Relaxed structures: Mg2SbN3

Films of Mg2SbN3 with (100) faces were cut to different thicknesses. Each has the bulk's composition, and bare surfaces. Indices refer to the conventional cell of the ordered crystal (Cmc21). The in-plane lattice was held at the bulk's, and all atoms relaxed.

The (100) surface of Mg2SbN3 (Cmc21), 5.1 Å film, relaxed in HSE06:
12
Lattice="5.8898 0 0 0 5.3371 0 0 0 16.4957" pbc="T T F"
N 3.976 0.615 6.601
N 1.914 3.284 6.601
Mg 3.807 2.616 6.654
Mg 2.083 5.285 6.654
Sb 4.85 0.066 8.248
N 0.895 0.695 8.248
Sb 1.039 2.734 8.248
N 4.995 3.364 8.248
Mg 3.807 2.616 9.842
Mg 2.083 5.285 9.842
N 3.976 0.615 9.895
N 1.914 3.284 9.895

The (100) surface of Mg2SbN3 (Cmc21), 5.1 Å film, relaxed in PBEsol:
12
Lattice="5.9059 0 0 0 5.3538 0 0 0 16.4957" pbc="T T F"
N 3.987 0.616 6.577
Mg 3.822 2.627 6.65
N 1.919 3.292 6.577
Mg 2.084 5.304 6.65
Sb 4.855 0.071 8.248
N 0.906 0.69 8.248
Sb 1.051 2.748 8.248
N 5 3.367 8.248
Mg 3.822 2.627 9.846
Mg 2.084 5.304 9.846
N 3.987 0.616 9.919
N 1.919 3.292 9.919

The (100) surface of Mg2SbN3 (Cmc21), 5.1 Å film, relaxed in r2SCAN:
12
Lattice="5.8972 0 0 0 5.3573 0 0 0 16.4957" pbc="T T F"
N 3.976 0.62 6.592
Mg 3.817 2.626 6.646
N 1.921 3.299 6.592
Mg 2.081 5.305 6.646
Sb 4.852 0.066 8.248
N 0.903 0.692 8.248
Sb 1.045 2.745 8.248
N 4.994 3.371 8.248
Mg 3.817 2.626 9.849
Mg 2.081 5.305 9.849
N 3.976 0.62 9.903
N 1.921 3.299 9.903

The (100) surface of Mg2SbN3 (Cmc21), 10.3 Å film, relaxed in HSE06:
24
Lattice="5.8898 0 0 0 5.3371 0 0 0 21.6322" pbc="T T F"
N 3.962 0.618 6.607
N 1.928 3.286 6.607
Mg 3.808 2.611 6.674
Mg 2.082 5.28 6.674
Sb 4.856 0.049 8.224
N 0.893 0.686 8.233
Sb 1.033 2.718 8.224
N 4.997 3.354 8.233
N 3.992 0.587 9.889
N 1.898 3.255 9.889
Mg 1.999 0.006 10.008
Mg 3.891 2.674 10.008
Mg 4.944 0.006 11.624
Mg 0.946 2.674 11.624
N 1.047 0.587 11.743
N 4.843 3.255 11.743
Sb 1.912 0.049 13.408
N 3.838 0.686 13.399
Sb 3.978 2.718 13.408
N 2.052 3.354 13.399
N 1.017 0.618 15.025
Mg 0.863 2.611 14.958
N 4.873 3.286 15.025
Mg 5.026 5.28 14.958

The (100) surface of Mg2SbN3 (Cmc21), 10.3 Å film, relaxed in PBEsol:
24
Lattice="5.9059 0 0 0 5.3538 0 0 0 21.6322" pbc="T T F"
N 3.976 0.616 6.577
N 1.93 3.293 6.577
Mg 3.821 2.62 6.664
Mg 2.084 5.297 6.664
Sb 4.865 0.052 8.217
N 0.907 0.678 8.232
Sb 1.041 2.729 8.217
N 4.999 3.355 8.232
N 3.997 0.595 9.895
N 1.909 3.272 9.895
Mg 2.002 0.009 10.004
Mg 3.904 2.686 10.004
Mg 4.955 0.009 11.628
Mg 0.951 2.686 11.628
N 1.044 0.595 11.737
N 4.862 3.272 11.737
Sb 1.912 0.052 13.416
N 3.86 0.678 13.401
Sb 3.994 2.729 13.416
N 2.046 3.355 13.401
Mg 0.868 2.62 14.968
Mg 5.037 5.297 14.968
N 1.023 0.616 15.056
N 4.883 3.293 15.056

The (100) surface of Mg2SbN3 (Cmc21), 10.3 Å film, relaxed in r2SCAN:
24
Lattice="5.8972 0 0 0 5.3573 0 0 0 21.6322" pbc="T T F"
N 3.963 0.623 6.597
N 1.934 3.301 6.597
Mg 3.817 2.621 6.665
Mg 2.08 5.3 6.665
Sb 4.859 0.049 8.222
N 0.902 0.683 8.233
Sb 1.038 2.728 8.222
N 4.995 3.361 8.233
N 3.992 0.593 9.895
N 1.905 3.272 9.895
Mg 2 0.004 10.007
Mg 3.898 2.683 10.007
Mg 4.948 0.004 11.626
Mg 0.949 2.683 11.626
N 1.043 0.593 11.738
N 4.854 3.272 11.738
Sb 1.91 0.049 13.41
N 3.851 0.683 13.399
Sb 3.987 2.728 13.41
N 2.046 3.361 13.399
N 1.015 0.623 15.035
Mg 0.869 2.621 14.967
N 4.883 3.301 15.035
Mg 5.029 5.3 14.967

The (100) surface of Mg2SbN3 (Cmc21), 15.4 Å film, relaxed in HSE06:
36
Lattice="5.8898 0 0 0 5.3371 0 0 0 26.7687" pbc="T T F"
N 3.962 0.618 6.613
N 1.928 3.286 6.613
Mg 3.809 2.611 6.68
Mg 2.081 5.28 6.68
Sb 4.855 0.049 8.23
N 0.892 0.686 8.239
Sb 1.035 2.718 8.23
N 4.998 3.354 8.239
N 3.99 0.586 9.895
N 1.9 3.254 9.895
Mg 1.996 0.006 10.011
Mg 3.894 2.674 10.011
Mg 4.939 0.003 11.636
Mg 0.951 2.672 11.636
N 1.035 0.589 11.746
N 4.855 3.257 11.746
Sb 1.917 0.032 13.384
N 3.839 0.673 13.384
Sb 3.973 2.701 13.384
N 2.05 3.342 13.384
N 1.035 0.589 15.023
N 4.855 3.257 15.023
Mg 4.939 0.003 15.133
Mg 0.951 2.672 15.133
Mg 1.996 0.006 16.757
Mg 3.894 2.674 16.757
N 3.99 0.586 16.873
N 1.9 3.254 16.873
Sb 4.855 0.049 18.538
N 0.892 0.686 18.53
Sb 1.035 2.718 18.538
N 4.998 3.354 18.53
Mg 3.809 2.611 20.089
Mg 2.081 5.28 20.089
N 3.962 0.618 20.156
N 1.928 3.286 20.156

The (100) surface of Mg2SbN3 (Cmc21), 15.4 Å film, relaxed in PBEsol:
36
Lattice="5.9059 0 0 0 5.3538 0 0 0 26.7687" pbc="T T F"
N 3.975 0.615 6.577
N 1.93 3.292 6.577
Mg 3.822 2.619 6.664
Mg 2.084 5.296 6.664
Sb 4.864 0.052 8.217
N 0.906 0.678 8.231
Sb 1.042 2.729 8.217
N 5 3.354 8.231
N 3.995 0.593 9.896
N 1.911 3.27 9.896
Mg 2 0.008 10.001
Mg 3.906 2.685 10.001
Mg 4.952 0.005 11.634
Mg 0.954 2.682 11.634
N 1.033 0.596 11.734
N 4.873 3.273 11.734
Sb 1.92 0.035 13.384
N 3.865 0.665 13.384
Sb 3.986 2.712 13.384
N 2.041 3.342 13.384
N 1.033 0.596 15.035
N 4.873 3.273 15.035
Mg 4.952 0.005 15.135
Mg 0.954 2.682 15.135
Mg 2 0.008 16.768
Mg 3.906 2.685 16.768
N 3.995 0.593 16.873
N 1.911 3.27 16.873
N 0.906 0.678 18.537
N 5 3.354 18.537
Sb 4.864 0.052 18.551
Sb 1.042 2.729 18.551
Mg 3.822 2.619 20.105
Mg 2.084 5.296 20.105
N 3.975 0.615 20.192
N 1.93 3.292 20.192

The (100) surface of Mg2SbN3 (Cmc21), 15.4 Å film, relaxed in r2SCAN:
36
Lattice="5.8972 0 0 0 5.3573 0 0 0 26.7687" pbc="T T F"
N 3.963 0.623 6.601
N 1.934 3.301 6.601
Mg 3.818 2.621 6.669
Mg 2.079 5.3 6.669
Sb 4.858 0.049 8.227
N 0.901 0.683 8.237
Sb 1.04 2.728 8.227
N 4.996 3.361 8.237
N 3.99 0.592 9.9
N 1.907 3.271 9.9
Mg 1.997 0.004 10.008
Mg 3.901 2.683 10.008
Mg 4.944 0.001 11.636
Mg 0.953 2.68 11.636
N 1.032 0.595 11.739
N 4.866 3.274 11.739
Sb 1.916 0.032 13.384
N 3.853 0.67 13.384
Sb 3.982 2.711 13.384
N 2.044 3.349 13.384
N 1.032 0.595 15.03
N 4.866 3.274 15.03
Mg 4.944 0.001 15.133
Mg 0.953 2.68 15.133
Mg 1.997 0.004 16.761
Mg 3.901 2.683 16.761
N 3.99 0.592 16.869
N 1.907 3.271 16.869
Sb 4.858 0.049 18.542
N 0.901 0.683 18.531
Sb 1.04 2.728 18.542
N 4.996 3.361 18.531
Mg 3.818 2.621 20.1
Mg 2.079 5.3 20.1
N 3.963 0.623 20.168
N 1.934 3.301 20.168
